Relaxed structures: MnSe2O5

One point defect at a time was put into MnSe2O5: Mn vacancy; Se interstitial. The perfect cell has 32 atoms. Its lattice was held, and the atoms relaxed.

MnSe2O5 (C2/c), spin-polarized, relaxed in HSE06:
{"group": "C2/c", "cell": {"a": 8.029, "b": 10.959, "c": 5.962, "beta": 117.11}, "sites": [["Mn", "4e", 0, 0.0819, 0.75], ["O", "4e", 0, 0.42, 0.75], ["O", "8f", 0.1534, 0.0666, 0.1631], ["O", "8f", 0.1883, 0.2164, 0.7284], ["Se", "8f", 0.154, 0.3595, 0.6319]]}

MnSe2O5 (C2/c), spin-polarized, relaxed in PBEsol:
{"group": "C2/c", "cell": {"a": 8.012, "b": 10.839, "c": 5.682, "beta": 116.37}, "sites": [["Mn", "4e", 0, 0.0837, 0.75], ["O", "4e", 0, 0.4233, 0.75], ["O", "8f", 0.1509, 0.0649, 0.1657], ["O", "8f", 0.1868, 0.2129, 0.7186], ["Se", "8f", 0.1538, 0.3604, 0.6164]]}

MnSe2O5 (C2/c), spin-polarized, relaxed in r2SCAN:
{"group": "C2/c", "cell": {"a": 8.033, "b": 10.907, "c": 5.858, "beta": 118.14}, "sites": [["Mn", "4e", 0, 0.0807, 0.75], ["O", "4e", 0, 0.4209, 0.75], ["O", "8f", 0.1532, 0.0665, 0.1695], ["O", "8f", 0.1887, 0.2136, 0.728], ["Se", "8f", 0.1496, 0.3575, 0.6219]]}

MnSe2O5 (C2/c), spin-polarized, relaxed in r2SCAN+rVV10:
{"group": "C2/c", "cell": {"a": 7.981, "b": 10.874, "c": 5.76, "beta": 118.6}, "sites": [["Mn", "4e", 0, 0.0815, 0.75], ["O", "4e", 0, 0.4201, 0.75], ["O", "8f", 0.1542, 0.0662, 0.1757], ["O", "8f", 0.1902, 0.2129, 0.7253], ["Se", "8f", 0.1464, 0.357, 0.6135]]}

A neutral Mn vacancy in MnSe2O5 (C2/c), 32-atom cell, spin-polarized, relaxed in HSE06:
{"group": "C2", "cell": {"a": 10.926, "b": 10.959, "c": 8.029, "beta": 103.74}, "sites": [["Mn", "2a", 0, 0.2167, 0], ["Mn", "4c", 0.2459, 0.0419, 0.266], ["O", "2a", 0, 0.5511, 0], ["O", "2b", 0, 0.0199, 0.5], ["O", "4c", 0.0029, 0.8377, 0.2558], ["O", "4c", 0.0173, 0.3472, 0.1996], ["O", "4c", 0.064, 0.0667, 0.2108], ["O", "4c", 0.0769, 0.5525, 0.7089], ["O", "4c", 0.2031, 0.2097, 0.0348], ["O", "4c", 0.2269, 0.2019, 0.7261], ["O", "4c", 0.2292, 0.6782, 0.5789], ["O", "4c", 0.2364, 0.3996, 0.5299], ["O", "4c", 0.2379, 0.9173, 0.0937], ["Se", "4c", 0.0418, 0.4957, 0.2185], ["Se", "4c", 0.0456, 0.9739, 0.7234], ["Se", "4c", 0.1743, 0.2615, 0.5109], ["Se", "4c", 0.1975, 0.768, 0.0719]]}

A neutral Mn vacancy in MnSe2O5 (C2/c), 32-atom cell, spin-polarized, relaxed in PBEsol:
{"group": "C2", "cell": {"a": 10.605, "b": 10.839, "c": 8.012, "beta": 106.23}, "sites": [["Mn", "2a", 0, 0.2144, 0], ["Mn", "4c", 0.2489, 0.5429, 0.7336], ["O", "2a", 0, 0.5557, 0], ["O", "2b", 0, 0.0214, 0.5], ["O", "4c", 0.0001, 0.8364, 0.7552], ["O", "4c", 0.0224, 0.3423, 0.1967], ["O", "4c", 0.0615, 0.0725, 0.2047], ["O", "4c", 0.0647, 0.5549, 0.6991], ["O", "4c", 0.2063, 0.2062, 0.0425], ["O", "4c", 0.22, 0.1981, 0.7278], ["O", "4c", 0.2208, 0.6783, 0.573], ["O", "4c", 0.2305, 0.4025, 0.5319], ["O", "4c", 0.2388, 0.9202, 0.0884], ["Se", "4c", 0.0524, 0.9751, 0.7317], ["Se", "4c", 0.054, 0.4944, 0.2237], ["Se", "4c", 0.1689, 0.2585, 0.5042], ["Se", "4c", 0.1922, 0.7677, 0.065]]}

A neutral Mn vacancy in MnSe2O5 (C2/c), 32-atom cell, spin-polarized, relaxed in r2SCAN:
{"group": "C2", "cell": {"a": 10.631, "b": 10.907, "c": 8.033, "beta": 103.64}, "sites": [["Mn", "2a", 0, 0.212, 0], ["Mn", "4c", 0.2477, 0.044, 0.264], ["O", "2a", 0, 0.5523, 0], ["O", "2b", 0, 0.0248, 0.5], ["O", "4c", 0.001, 0.8364, 0.2572], ["O", "4c", 0.0178, 0.3428, 0.1969], ["O", "4c", 0.0595, 0.0688, 0.2054], ["O", "4c", 0.0685, 0.553, 0.7017], ["O", "4c", 0.2075, 0.2061, 0.0413], ["O", "4c", 0.2264, 0.6803, 0.5776], ["O", "4c", 0.2271, 0.2006, 0.7299], ["O", "4c", 0.2385, 0.4026, 0.5337], ["O", "4c", 0.2404, 0.9187, 0.0891], ["Se", "4c", 0.0491, 0.4921, 0.2184], ["Se", "4c", 0.0516, 0.9735, 0.7235], ["Se", "4c", 0.1732, 0.2631, 0.513], ["Se", "4c", 0.1926, 0.7691, 0.0682]]}

A neutral Mn vacancy in MnSe2O5 (C2/c), 32-atom cell, spin-polarized, relaxed in r2SCAN+rVV10:
{"group": "C2", "cell": {"a": 10.411, "b": 10.874, "c": 7.981, "beta": 103.7}, "sites": [["Mn", "2a", 0, 0.2109, 0], ["Mn", "4c", 0.25, 0.045, 0.2633], ["O", "2a", 0, 0.552, 0], ["O", "2b", 0, 0.0257, 0.5], ["O", "4c", 0.0013, 0.8357, 0.7432], ["O", "4c", 0.0203, 0.3415, 0.1978], ["O", "4c", 0.0575, 0.0688, 0.2039], ["O", "4c", 0.0622, 0.5529, 0.6969], ["O", "4c", 0.2115, 0.2043, 0.0452], ["O", "4c", 0.2236, 0.6806, 0.5757], ["O", "4c", 0.2259, 0.2016, 0.7314], ["O", "4c", 0.2386, 0.4038, 0.5336], ["O", "4c", 0.2415, 0.9194, 0.086], ["Se", "4c", 0.0554, 0.9733, 0.7238], ["Se", "4c", 0.0554, 0.4909, 0.2188], ["Se", "4c", 0.1722, 0.2634, 0.5126], ["Se", "4c", 0.189, 0.7701, 0.0666]]}

A neutral Se interstitial in MnSe2O5 (C2/c), 32-atom cell, spin-polarized, relaxed in HSE06:
33
Lattice="1.3116 -5.4797 5.3033 1.3116 5.4797 5.3033 -8.0288 0 0.0215" pbc="T T T"
Mn -0.784 0.767 1.313
O -4.846 -0.759 1.457
O -2.311 -0.586 1.932
Se -6.377 -1.583 2.099
O -0.447 0.666 3.5
O -0.369 -2.442 3.74
Se -4.388 1.543 3.679
O 0.441 3.119 3.735
Mn -1.938 -1.026 4.065
O -4.279 3.143 4.071
O -3.498 -2.472 4.2
O -5.967 1.103 4.498
Se -3.301 -4.066 4.638
Se 0.344 1.698 4.569
O -3.414 0.687 4.741
Se -5.763 -1.087 5.84
O -6.13 -2.79 6.063
Se -1.973 4.172 6.063
O 0.637 -0.654 6.235
O -6.179 4.295 6.213
O -1.882 -0.767 6.281
O -1.855 2.575 6.386
Se -4.802 -3.865 6.654
O -0.829 -3.069 6.727
Mn -3.127 0.961 6.86
O -4.725 2.328 7.101
Se -0.744 -1.512 7.24
O -4.858 -0.656 7.153
O -0.587 0.946 8.492
Se 1.04 1.451 8.495
O -3.11 0.59 8.965
Mn -4.675 -0.908 9.372
O 1.735 0.578 9.809

A neutral Se interstitial in MnSe2O5 (C2/c), 32-atom cell, spin-polarized, relaxed in PBEsol:
33
Lattice="1.4021 -5.4196 5.1136 1.4021 5.4196 5.1136 -8.0112 0 -0.126" pbc="T T T"
Mn -0.769 0.782 1.233
O -4.803 -0.677 1.411
O -2.234 -0.58 1.81
Se -6.434 -1.54 2.016
O -0.419 0.624 3.375
Se -4.252 1.558 3.374
O -0.289 -2.401 3.482
O 0.461 3.107 3.634
O -4.145 3.185 3.792
Mn -1.856 -1.014 3.863
O -3.417 -2.393 4.023
O -5.835 1.117 4.279
Se -3.23 -4.023 4.456
O -3.278 0.666 4.467
Se 0.372 1.67 4.489
Se -5.575 -1.055 5.394
O -6.03 -2.796 5.661
Se -1.871 4.165 5.729
O -6.104 4.202 5.841
O 0.779 -0.619 5.917
O -1.769 -0.735 5.991
O -1.764 2.527 6.023
Se -4.765 -3.878 6.388
O -0.771 -3.093 6.48
Mn -3.022 0.961 6.52
O -4.671 -0.644 6.764
O -4.553 2.308 6.869
Se -0.641 -1.501 6.994
O -0.405 0.895 8.044
Se 1.235 1.383 8.047
O -2.949 0.559 8.544
Mn -4.49 -0.935 8.893
O 1.93 0.53 9.421

A neutral Se interstitial in MnSe2O5 (C2/c), 32-atom cell, spin-polarized, relaxed in r2SCAN:
33
Lattice="1.2891 -5.4537 5.1569 1.2891 5.4537 5.1569 -8.0327 0 0.056" pbc="T T T"
Mn -0.771 0.741 1.27
O -4.836 -0.736 1.487
O -2.288 -0.594 1.866
Se -6.374 -1.594 2.12
O -0.466 0.645 3.442
Se -4.372 1.573 3.579
O 0.384 3.129 3.615
O -0.419 -2.428 3.652
Mn -1.955 -1.011 3.973
O -4.241 3.179 3.989
O -3.556 -2.416 4.102
O -5.959 1.165 4.464
Se 0.313 1.723 4.498
Se -3.347 -4.004 4.604
O -3.395 0.672 4.621
Se -5.801 -1.053 5.626
O -6.188 -2.796 5.808
Se -2.011 4.152 5.855
O 0.604 -0.633 6.033
O -6.215 4.249 6.076
O -1.93 -0.806 6.16
O -1.883 2.543 6.175
Se -4.894 -3.814 6.552
O -0.866 -3.112 6.597
Mn -3.117 0.937 6.717
O -4.866 -0.665 6.95
O -4.713 2.291 6.968
Se -0.767 -1.543 7.113
O -0.648 0.917 8.214
Se 0.971 1.445 8.201
O -3.164 0.573 8.785
Mn -4.723 -0.9 9.122
O 1.694 0.539 9.507

A neutral Se interstitial in MnSe2O5 (C2/c), 32-atom cell, spin-polarized, relaxed in r2SCAN+rVV10:
33
Lattice="1.2743 -5.4371 5.0469 1.2743 5.4371 5.0469 -7.9805 0 0.065" pbc="T T T"
Mn -0.76 0.733 1.238
O -4.803 -0.737 1.474
O -2.267 -0.599 1.803
Se -6.328 -1.59 2.123
O -0.461 0.627 3.402
Se -4.337 1.574 3.496
O 0.331 3.127 3.548
O -0.414 -2.419 3.566
Mn -1.948 -1.012 3.895
O -4.172 3.18 3.904
O -3.564 -2.398 4.02
O -5.907 1.213 4.425
O -3.362 0.652 4.517
Se 0.291 1.729 4.451
Se -3.325 -3.972 4.557
Se -5.781 -1.039 5.461
O -6.155 -2.793 5.603
Se -2.017 4.155 5.68
O 0.581 -0.637 5.911
O -1.87 2.539 5.972
O -6.187 4.223 5.964
O -1.947 -0.835 6.065
Se -4.901 -3.769 6.455
O -0.866 -3.123 6.501
Mn -3.066 0.942 6.601
O -4.83 -0.677 6.781
O -4.668 2.278 6.878
Se -0.767 -1.55 7.016
O -0.684 0.936 8.005
Se 0.942 1.446 7.973
O -3.148 0.551 8.651
Mn -4.702 -0.913 8.92
O 1.656 0.519 9.265
